Computed properties of Ag3Sn2 (P-3m1)

Ag3Sn2 was built from Ag3Al2 (P-3m1) by replacing Al by Sn.

We optimised the atoms and lattice with plane-wave r2SCAN in our DFT code, keeping the symmetry. We then ran RPA@r2SCAN (VASP) on the result. For comparison we relaxed it with PBEsol (our DFT code) and the machine-learned potential PET-OMat-S.

Computing times, on virtual CPUs of a shared AMD EPYC server
Method | k-points | One run
r2SCAN (our DFT code) | 9×9×7 | 47 s on 1 CPU
r2SCAN (GPAW) | 9×9×7 | not given
PBEsol (our DFT code) | 9×9×7 | 29 s on 1 CPU
r2SCAN+SOC (our DFT code) | 9×9×7 | 43 s on 2 CPUs
HISS (our DFT code) | 7×7×6 | 34 s on 4 CPUs
HSE06 (our DFT code) | 7×7×6 | 32 s on 4 CPUs
RPA@r2SCAN (VASP) | n/a | not given
PET-OMat-S | n/a | under 1 s on 1 CPU
One run is the wall time to compute the 5-atom cell from scratch, at fixed geometry with those k-points, plus any analysis of its bands, orbitals and charges, which differs between methods. The RPA's time for a cell covers about twenty starts of its program, on the primitive cell and several k-meshes, which count as one run.

An atom moved by 1.1 Å as the cell relaxed, so its bonds may not be those that it was built with. A machine-learned potential finds that this structure, once disturbed, distorts and gains at least 21 meV per atom. The RPA's numerical error is about 5 meV per atom in a crystal with a clear gap and 15 in one without, or at times three times that, so it doesn't resolve smaller differences. The density of states is a broadened average over interpolated bands, and can be 20% or more from the value at the Fermi level itself.

Property | r2SCAN | PBEsol | RPA@r2SCAN | PET-OMat-S
Formation energy (eV/atom) | 0.126 | 0.040 | 0.125 | 0.033
Volume per atom (Å³) | 22.13 | 21.50 | n/a | 22.74
Bulk modulus (GPa) | n/a | n/a | n/a | 64
Density of states at E_F (states/eV per atom) | 0.39 | 0.38 | n/a | n/a
Highest phonon at Γ (cm⁻¹) | 136 | 147 | n/a | 137

It has no band gap in r2SCAN. It has none in HISS or HSE06 either.

At 0 K, r2SCAN finds no imaginary vibration at the zone centre, though local-orbital LDA in the program SIESTA finds almost no stiffness against one strain. In r2SCAN it is unstable against its elements.

The crystal is trigonal (P-3m1). Its primitive cell in extended XYZ format, in Å:
5
Lattice="4.6673 0 0 -2.3337 4.042 0 0 0 5.866" pbc="T T T"
Sn 0 2.695 3.9
Sn 2.334 1.347 1.966
Ag 0 0 0
Ag 0 2.695 0.955
Ag 2.334 1.347 4.911